Computed properties of MgHfPdIn (F-43m)

MgHfPdIn was derived from MgScPdIn (F-43m) by replacing Sc by Hf.

r2SCAN: meta-GGA DFT (our DFT code), gave the structure
HSE06: hybrid DFT (our DFT code), relaxed for itself

Computing times, on virtual CPUs of a shared AMD EPYC server
Method | k-points | One run
r2SCAN (our DFT code) | 9×9×9 | 26 s on 1 CPU
r2SCAN (VASP) | 9×9×9 | not given
OFR2 (VASP) | 9×9×9 | not given
rSCAN (GPAW) | 9×9×9 | not given
HSE06 (our DFT code) | 7×7×7 | 55 s on 2 CPUs
PBEsol+DMFT (w2dynamics) | 16×16×16 | not given
One run is the wall time to compute the 4-atom cell from scratch, at fixed geometry with those k-points, plus any analysis of its bands, orbitals and charges, which differs between methods. DMFT's k-points and times are for primitive cells, which can have fewer atoms, and one run covers its bands and all the iterations of its loop.

The plasma energy is the unscreened one, from the bands' slopes on the Fermi surface, which was sampled on a fine grid of its own, and not on the k-mesh. It is not the plasmon's energy, which is shifted by transitions between bands. Among metals that have been measured, Drude fits to optical data mostly come within 10% of such values for simple and noble metals. They are up to about 40% lower for transition metals and their compounds, and lower still for strongly correlated ones. Spin-orbit coupling can matter with Hf: in tests on metals with 5d elements, it lowered the plasma energy by 5% typically and 17% at most. The product ρλ of resistivity and mean free path follows from the Fermi surface alone, which was sampled on a fine grid of its own, and not on the k-mesh. It assumes one mean free path λ for all electrons, and gives neither ρ nor λ by itself. The smaller it is, the less resistivity a thin film's or wire's surfaces add. As a guide to real films it is rough: among metals that have been measured, fits to resistivity against thickness match it for some, and are larger for most, at times tenfold. Spin-orbit coupling can matter with Hf: in tests on W and Pt, it raised ρλ by 10 to 25%. HSE06 tends to make a metal's bands too wide and its moments too large, so a GGA is often nearer to measurement.

The crystal is cubic (F-43m). Its primitive cell in extended XYZ format, in Å:
4
Lattice="0 3.3618 3.3618 3.3618 0 3.3618 3.3618 3.3618 0" pbc="T T T"
Mg 3.362 3.362 3.362
Hf 0 0 0
Pd 5.043 5.043 5.043
In 1.681 1.681 1.681

Method | Formation energy (eV/atom) | Volume per atom (Å³) | Drude plasma energy (mean over directions), in eV | Resistivity times mean free path, ρλ (mean over directions), in 10⁻¹⁶ Ω m²
r2SCAN | −0.397 | 19.00 | 5.07 | 14.0
HSE06 | −0.441 | 19.14 | n/a | n/a

It has no band gap in r2SCAN. It has none in HSE06 either. Dynamical mean-field theory (PBEsol+DMFT in w2dynamics; U = 5.1 eV and J = 0.7 eV on Pd d) describes the paramagnet at 600 K. Such results depend on U and J. The paramagnet is a Fermi liquid. It has a mass enhancement of 1.0 and no large unscreened d moment.

At 0 K, PBEsol in our DFT code finds an imaginary vibration in a supercell of 256 atoms, which may only come from too few k-points, though HSE06 finds no imaginary vibration at the zone centre.